Relaxed structures: GaAlAs2

Superlattices of GaAlAs2 and GaScAs2 were built with (11-20) interfaces. Each has n planes of Al and then n of Sc, and n was varied. Indices refer to the conventional cell of the ordered crystal (R3m). On the cubic axes of the simpler crystal in which Al and Ga aren't told apart, (11-20) is of the type {110}. Each stands free: its atoms and lattice relaxed, so the two kinds of layer share one in-plane lattice. The two pure crystals are given unstrained, in the same structure.

Ga2ScAlAs4 (Pm), 1 + 1 superlattice, relaxed in PBE (GPAW):
{"group": "Pm", "cell": {"a": 7.208, "b": 4.114, "c": 7.223, "beta": 109.71}, "sites": [["Al", "1b", 0.999, 0.5, 0.4985], ["As", "1a", 0.3844, 0, 0.1288], ["As", "1a", 0.8742, 0, 0.6133], ["As", "1b", 0.3741, 0.5, 0.6245], ["As", "1b", 0.8675, 0.5, 0.1358], ["Ga", "1a", 0.5028, 0, 0.4995], ["Ga", "1b", 0.5003, 0.5, 0.0005], ["Sc", "1a", 0.9978, 0, 0.999]]}

Ga2ScAlAs4 (Pc), 2 + 2 superlattice, relaxed in PBE (GPAW):
{"group": "Pc", "cell": {"a": 7.194, "b": 8.327, "c": 7.129, "beta": 109.48}, "sites": [["Al", "2a", 0.0028, 0.1183, 0.9986], ["As", "2a", 0.128, 0.1166, 0.3669], ["As", "2a", 0.1305, 0.3607, 0.8843], ["As", "2a", 0.6106, 0.3761, 0.3763], ["As", "2a", 0.631, 0.1241, 0.8763], ["Ga", "2a", 0.4985, 0.3697, 0.002], ["Ga", "2a", 0.4986, 0.1212, 0.4991], ["Sc", "2a", 0.9999, 0.3754, 0.4966]]}
